Relaxed structures: CuNi3

Films of CuNi3 with (111) faces were cut to different thicknesses. Each has the bulk's composition, and bare surfaces. The in-plane lattice was held at the bulk's, and all atoms relaxed.

The (111) surface of CuNi3 (Pm-3m), 4.0 Å film, spin-polarized, relaxed in PBEsol:
8
Lattice="4.9285 0 0 -2.4643 4.2682 0 0 0 15.0125" pbc="T T F"
Cu 1.232 0.711 6.401
Ni 3.696 0.702 6.561
Ni 0.008 2.85 6.561
Ni 2.456 2.85 6.561
Ni 0.008 1.418 8.452
Ni 2.456 1.418 8.452
Ni -1.232 3.566 8.452
Cu 1.232 3.557 8.612

The (111) surface of CuNi3 (Pm-3m), 6.0 Å film, spin-polarized, relaxed in PBEsol:
12
Lattice="4.9285 0 0 -2.4643 4.2682 0 0 0 17.0251" pbc="T T F"
Cu 1.232 0.711 6.457
Ni 3.696 0.72 6.54
Ni -0.007 2.841 6.54
Ni 2.472 2.841 6.54
Ni 0 1.423 8.513
Ni 2.464 1.423 8.513
Ni -1.232 3.557 8.513
Cu 1.232 3.557 8.513
Ni 0.007 0.004 10.485
Ni 2.457 0.004 10.485
Ni 1.232 2.126 10.485
Cu -1.232 2.134 10.568

The (111) surface of CuNi3 (Pm-3m), 8.1 Å film, spin-polarized, relaxed in PBEsol:
16
Lattice="4.9285 0 0 -2.4643 4.2682 0 0 0 19.0376" pbc="T T F"
Cu 1.232 0.711 6.454
Ni 3.696 0.715 6.545
Ni -0.003 2.844 6.545
Ni 2.467 2.844 6.545
Ni 0.007 1.419 8.509
Ni 2.458 1.419 8.509
Ni -1.232 3.565 8.509
Cu 1.232 3.557 8.533
Ni 0.007 0.004 10.529
Ni 2.458 0.004 10.529
Cu -1.232 2.134 10.505
Ni 1.232 2.126 10.529
Ni 3.696 0.708 12.492
Ni 0.003 2.847 12.492
Ni 2.461 2.847 12.492
Cu 1.232 0.711 12.583

The (111) surface of CuNi3 (Pm-3m), 10.1 Å film, spin-polarized, relaxed in PBEsol:
20
Lattice="4.9285 0 0 -2.4643 4.2682 0 0 0 21.0501" pbc="T T F"
Cu 1.232 0.711 6.452
Ni 3.696 0.715 6.543
Ni -0.003 2.844 6.543
Ni 2.467 2.844 6.543
Ni 0.006 1.419 8.505
Ni 2.458 1.419 8.505
Ni -1.232 3.564 8.505
Cu 1.232 3.557 8.533
Ni 0 0 10.525
Ni 2.464 0 10.525
Cu -1.232 2.134 10.525
Ni 1.232 2.134 10.525
Cu 1.232 0.711 12.518
Ni 3.696 0.704 12.545
Ni 0.006 2.849 12.545
Ni 2.458 2.849 12.545
Ni -0.003 1.424 14.507
Ni 2.467 1.424 14.507
Ni -1.232 3.553 14.507
Cu 1.232 3.557 14.598
